Magnetic moments of V6Mo6Fe (R-3m)

The starting structure is that of Fe7Mo6 (R-3m), with the Fe on one of its sites replaced by V.

Method
VASP relaxed the atoms and the lattice in PBE, with PBE PAW potentials (V_pv, Fe_pv, Mo_pv), a 520 eV cutoff, Gaussian smearing of 0.1 eV and 6×6×6 k-points along the computed cell's own vectors. The spins are collinear and spin–orbit coupling is left out, so no moment has an orbital part. An atom's moment is the part within a sphere round it, so the atoms' moments needn't add up to the cell's. In a test, such moments on V to Ni lay typically 0.2 to 0.4 μB from measured ordered moments. In a test, a search of spin orders like the one below ended with antiparallel spins for three in four known antiferromagnets, and with parallel ones for seven in eight ferromagnets.

Computing times, on virtual CPUs of a shared Intel Xeon server
Method | k-points | Work | Runs | Total CPU time
PBE (VASP) | 6×6×6 | 1 cell of 26 atoms, relaxed | 8 | 20 h
A total includes any relaxation, mostly from another method's geometry, and further runs for band edges, spin states, other properties or references, whose cells and meshes can differ.

The PBE formation energy is against the pure elements, each relaxed by the same method, and has no fitted corrections. In a test on known compounds, such values lay typically 0.05 eV per atom from measured enthalpies, and over 0.18 in one case of ten.

Results
Property | Method and value
Net spin moment of the 26-atom cell | PBE gives 0.00 μB
Formation energy | PBE gives 0.048 eV/atom
Volume | PBE gives 14.41 Å³ per atom

In PBE the state given has antiparallel spins that cancel, and no gap or one of under 0.1 eV. Its spins started with sizes of 3 μB on Fe. The cell was doubled to hold this order. The crystal was first relaxed from a start with parallel spins, and two other patterns of signs were then tried at that geometry. The lower lay 5 meV per atom of Fe below the first state, so it was relaxed in its turn and is the one given. The first had parallel spins, with a net moment of 2.71 μB for this cell. So small a difference leaves the true order open. The relaxation kept the symmetry of the atoms and their starting spins. Any distortions of under 0.02 Å were then averaged out.

As the formation energy is positive, the crystal is unstable against its elements in this method.

Structure
The crystal is trigonal (R-3m). Its 26-atom cell in JSON:
{"lattice_angstrom": [[4.9234, 0.0, 0.0], [-2.4617, -4.2638, 0.0], [-2.4617, 1.4213, -17.8483]], "species": ["V", "V", "V", "V", "V", "V", "V", "V", "V", "V", "V", "V", "Fe", "Fe", "Mo", "Mo", "Mo", "Mo", "Mo", "Mo", "Mo", "Mo", "Mo", "Mo", "Mo", "Mo"], "fractional": [[0.9062, 0.7056, 0.6117], [0.9062, 0.2006, 0.6117], [0.0938, 0.2994, 0.8883], [0.5888, 0.7944, 0.8883], [0.4112, 0.7056, 0.6117], [0.0938, 0.7944, 0.8883], [0.9062, 0.2056, 0.1117], [0.9062, 0.7006, 0.1117], [0.0938, 0.7994, 0.3883], [0.5888, 0.2944, 0.3883], [0.4112, 0.2056, 0.1117], [0.0938, 0.2944, 0.3883], [0.0, 0.0, 0.0], [0.0, 0.5, 0.5], [0.6491, 0.3246, 0.9737], [0.8328, 0.9164, 0.7492], [0.4548, 0.2274, 0.6822], [0.3509, 0.1754, 0.5263], [0.5452, 0.2726, 0.8178], [0.1672, 0.5836, 0.7508], [0.6491, 0.8246, 0.4737], [0.8328, 0.4164, 0.2492], [0.4548, 0.7274, 0.1822], [0.3509, 0.6754, 0.0263], [0.5452, 0.7726, 0.3178], [0.1672, 0.0836, 0.2508]]}

Spin moments in μB, in the same order of atoms:
PBE: −0.01 −0.01 0.01 0.01 −0.01 0.01 0.01 0.01 −0.01 −0.01 0.01 −0.01 0.97 −0.97 0.14 0.01 0.01 −0.14 −0.01 −0.01 −0.14 −0.01 −0.01 0.14 0.01 0.01